Relaxed structures: Pb3ZrTi2O9

The amount of N in Pb3ZrTi2O9 was varied, by putting it in place of one O atom (site 1 of 6) in cells of 30 and 15 atoms. In each cell the atoms and the lattice relaxed.

N substituting for O (site 1 of 6) in Pb3ZrTi2O9 (Pmm2), 5.56% N, relaxed in PBE (VASP):
{"group": "Amm2", "cell": {"a": 11.622, "b": 7.875, "c": 9.642}, "sites": [["N", "2a", 0, 0, 0.0725], ["O", "2a", 0, 0, 0.5823], ["O", "4c", 0.334, 0, 0.0661], ["O", "4c", 0.3412, 0, 0.5623], ["O", "4d", 0, 0.2464, 0.3072], ["O", "4e", 0.5, 0.2453, 0.0724], ["O", "8f", 0.1764, 0.2431, 0.5673], ["O", "8f", 0.339, 0.2453, 0.8306], ["Pb", "2b", 0.5, 0, 0.2317], ["Pb", "2b", 0.5, 0, 0.7307], ["Pb", "4c", 0.1628, 0, 0.2226], ["Pb", "4c", 0.1728, 0, 0.7313], ["Ti", "8f", 0.3379, 0.2498, 0.5115], ["Zr", "4d", 0, 0.2473, 0.5085]]}

N substituting for O (site 1 of 6) in Pb3ZrTi2O9 (Pmm2), 11.1% N, spin-polarized, relaxed in PBE (VASP):
15
Lattice="-4.0136 0 0 0 0 -4.5132 0 -11.843 0" pbc="T T T"
Pb -2.007 -9.764 -4.363
Pb -2.007 -5.921 -4.38
Pb -2.007 -2.079 -4.363
N -2.007 0 -3.032
O 0 -5.921 -2.867
O 0 -9.727 -2.846
O -2.007 -7.833 -2.808
O -2.007 -4.01 -2.808
O 0 -2.116 -2.846
Ti 0 -7.835 -2.378
Ti 0 -4.007 -2.378
Zr 0 0 -2.443
O 0 -7.829 -0.628
O 0 -4.014 -0.628
O 0 0 -0.479
